Crystal record: Fe2PtNi4 (Imm2)

The starting structure is that of Ni (Fm-3m), with 2/7 of the Ni replaced by Fe and 1/7 of the Ni replaced by Pt in one ordered arrangement.

The DFT code relaxed the cell in PBEsol, with the DFT code's soft PAW datasets, plane waves to 420 eV, Gaussian smearing of 0.1 eV. That geometry also served for the hybrid HSE06. A copy was also relaxed with the machine-learned potential PET-OMat-S.

Computing times, on virtual CPUs of a shared AMD EPYC server
Method | k-points | One run
PBEsol | 14×14×14 | 4.1 min on 2 CPUs
r2SCAN | 14×14×14 | 2 min on 4 CPUs
HISS | 11×11×11 | 2.4 min on 16 CPUs
HSE06 | 11×11×11 | 3.2 min on 16 CPUs
PET-OMat-S | n/a | under 1 s on 1 CPU
PBEsol+DMFT (w2dynamics) | 14×14×14 | not given
One run is the wall time to compute the 7-atom cell from scratch, at fixed geometry with those k-points, plus any analysis of its bands, orbitals and charges, which differs between methods. DMFT's k-points and times are for primitive cells, which can have fewer atoms, and one run covers its bands and all the iterations of its loop.

HSE06 tends to make a metal's bands too wide and its moments too large, so a GGA is often nearer to measurement. The density of states is a broadened average over interpolated bands, and can be 20% or more from the value at the Fermi level itself. Bulk Fe2PtNi4 was computed with parallel spins. At its relaxed geometry under PBEsol, the lower of two antiparallel starts ends within 15 meV per magnetic atom, so the true order is left open.

Formation energy (eV/atom): PBEsol gives −0.057, PET-OMat-S gives −0.070
Spin moment per atom (μB): PBEsol gives 1.18, HSE06 gives 1.43
Volume per atom (Å³): PBEsol gives 11.42, PET-OMat-S gives 11.87
Bulk modulus (GPa): PET-OMat-S gives 114
Density of states at E_F (states/eV per atom): PBEsol gives 1.03, HSE06 gives 0.37

It has no band gap in PBEsol, and the states at the Fermi level are mainly Ni d and Fe d. It has none in HISS or HSE06 either. The force field EAM disagrees on the bulk modulus, giving 168 GPa. Dynamical mean-field theory (PBEsol+DMFT in w2dynamics; U = 6.6 eV and J = 0.82 eV on Fe d; U = 8.5 eV and J = 0.93 eV on Ni d) describes the paramagnet at 600 K. Such results depend on U and J. The paramagnet is a bad metal, in which d electrons of Fe scatter too strongly to form quasiparticles, so it has no mass enhancement. It has unscreened d moments of up to 2.3 μB.

At 0 K, PET-OMat-S finds no imaginary vibration in a supercell of 56 atoms.

Orthorhombic, Imm2 (No. 44), with a = 2.558 Å, b = 3.531 Å, c = 17.704 Å
Fe 2a (0, 0, 0.7204), 2a (0, 0, 0.8597)
Ni 2a (0, 0, 0.9964), 2a (0, 0, 0.5633), 2a (0, 0, 0.2901), 2a (0, 0, 0.4275)
Pt 2a (0, 0, 0.1427)